Computed properties of Pt4Cd2InGa (P4/mmm)

This crystal was built from Pt2AgGa (P4/mmm) by making a 2 + 2 superlattice of Ga and In (001) planes, then replacing Ag by Cd.

r2SCAN: meta-GGA DFT (VASP), gave the structure
PBEsol: plane-wave DFT (VASP), relaxed for itself
PET-MAD-S 1.6: machine-learned potential, relaxed for itself

Computing times, on virtual CPUs of a shared AMD EPYC server
Method | k-points | One run
r2SCAN (VASP) | 11×11×1 | 1.9 min on 16 CPUs
PBEsol (VASP) | 11×11×1 | 2.5 min on 4 CPUs
PET-MAD-S 1.6 | n/a | under 1 s on 1 CPU
One run is the wall time to compute the 16-atom cell from scratch, at fixed geometry with those k-points, plus any analysis of its bands, orbitals and charges, which differs between methods.

The density of states is a broadened average over interpolated bands, and can be 20% or more from the value at the Fermi level itself.

The crystal is tetragonal (P4/mmm). Its primitive cell in extended XYZ format, in Å:
16
Lattice="-2.9736 0 0 0 -2.9736 0 0 0 30.1531" pbc="T T T"
In -1.487 -1.487 3.634
In -1.487 -1.487 11.442
Ga -1.487 -1.487 18.987
Ga -1.487 -1.487 26.243
Cd -1.487 -1.487 29.876
Cd -1.487 -1.487 7.538
Cd -1.487 -1.487 15.354
Cd -1.487 -1.487 22.615
Pt 0 0 1.738
Pt 0 0 9.549
Pt 0 0 17.423
Pt 0 0 24.679
Pt 0 0 5.527
Pt 0 0 13.339
Pt 0 0 20.551
Pt 0 0 27.807

At 0 K, PET-MAD-S 1.6 finds no imaginary vibration in a supercell of 64 atoms.

Property | Method and value
Formation energy (eV/atom) | r2SCAN gives −0.483, PBEsol gives −0.425, PET-MAD-S 1.6 gives −0.492
Volume per atom (Å³) | r2SCAN gives 16.66, PBEsol gives 16.33, PET-MAD-S 1.6 gives 16.64
Bulk modulus (GPa) | PET-MAD-S 1.6 gives 144
Density of states within 0.4 eV of E_F (states/eV per atom) | r2SCAN gives 0.31, PBEsol gives 0.32

It has no band gap in r2SCAN, and the states at the Fermi level are mainly Pt d.